Relaxed structures: MgCdTe2

In strained MgCdTe2, one Mg atom in 7 was replaced by Ga or Au. All runs used one cell of 28 atoms, in which the atoms and the lattice normal to the strained plane relaxed.

Ga substituting for Mg in MgCdTe2 (R3m), under +0.75% of biaxial strain in the (0001) plane ({111} on the underlying cubic axes), 1 in 7, spin-polarized, relaxed in PBEsol (VASP):
{"group": "R3", "cell": {"a": 12.204, "c": 22.251}, "sites": [["Cd", "3a", 0, 0, 0.2855], ["Cd", "9b", 0.0482, 0.2389, 0.9525], ["Cd", "9b", 0.1436, 0.7146, 0.2852], ["Ga", "3a", 0, 0, 0.7856], ["Mg", "9b", 0.0471, 0.238, 0.4513], ["Mg", "9b", 0.1431, 0.7149, 0.7848], ["Te", "3a", 0, 0, 0.4122], ["Te", "3a", 0, 0, 0.9096], ["Te", "9b", 0.048, 0.2378, 0.0792], ["Te", "9b", 0.0481, 0.2386, 0.5768], ["Te", "9b", 0.1427, 0.7141, 0.9103], ["Te", "9b", 0.1449, 0.7141, 0.4123]]}

Au substituting for Mg in MgCdTe2 (R3m), under +0.75% of biaxial strain in the (0001) plane ({111} on the underlying cubic axes), 1 in 7, relaxed in PBEsol (VASP):
{"group": "R3", "cell": {"a": 12.204, "c": 22.049}, "sites": [["Au", "3a", 0, 0, 0.784], ["Cd", "3a", 0, 0, 0.2856], ["Cd", "9b", 0.0465, 0.236, 0.9515], ["Cd", "9b", 0.1431, 0.7138, 0.2872], ["Mg", "9b", 0.0499, 0.2404, 0.4501], ["Mg", "9b", 0.1413, 0.715, 0.7839], ["Te", "3a", 0, 0, 0.4129], ["Te", "3a", 0, 0, 0.907], ["Te", "9b", 0.0472, 0.2377, 0.5769], ["Te", "9b", 0.0477, 0.2376, 0.0792], ["Te", "9b", 0.1424, 0.7143, 0.9107], ["Te", "9b", 0.1472, 0.7128, 0.414]]}
